Relaxed structures: Sr2MnFeO6

In Sr2MnFeO6, one Mn atom in 4 was replaced by Cr or Cu. All runs used one cell of 40 atoms, in which the atoms and the lattice relaxed.

Sr2MnFeO6 (Fm-3m), spin-polarized, relaxed in PBE (VASP):
{"group": "Fm-3m", "cell": {"a": 7.712}, "sites": [["Fe", "4b", 0, 0, 0.5], ["Mn", "4a", 0, 0, 0], ["O", "24e", 0, 0, 0.2507], ["Sr", "8c", 0.25, 0.25, 0.25]]}

Cr substituting for Mn in Sr2MnFeO6 (Fm-3m), 1 in 4, spin-polarized, relaxed in PBE (VASP) (doubtful):
{"group": "Pm-3m", "cell": {"a": 7.708}, "sites": [["Cr", "1a", 0, 0, 0], ["Fe", "1b", 0.5, 0.5, 0.5], ["Fe", "3d", 0, 0, 0.5], ["Mn", "3c", 0, 0.5, 0.5], ["O", "6e", 0, 0, 0.2455], ["O", "6f", 0.2504, 0.5, 0.5], ["O", "12h", 0, 0.249, 0.5], ["Sr", "8g", 0.2517, 0.2517, 0.2517]]}

Cu substituting for Mn in Sr2MnFeO6 (Fm-3m), 1 in 4, spin-polarized, relaxed in PBE (VASP):
{"group": "Pm-3m", "cell": {"a": 7.716}, "sites": [["Cu", "1a", 0, 0, 0], ["Fe", "1b", 0.5, 0.5, 0.5], ["Fe", "3d", 0, 0, 0.5], ["Mn", "3c", 0, 0.5, 0.5], ["O", "6e", 0, 0, 0.2606], ["O", "6f", 0.2512, 0.5, 0.5], ["O", "12h", 0, 0.2506, 0.5], ["Sr", "8g", 0.2485, 0.2485, 0.2485]]}
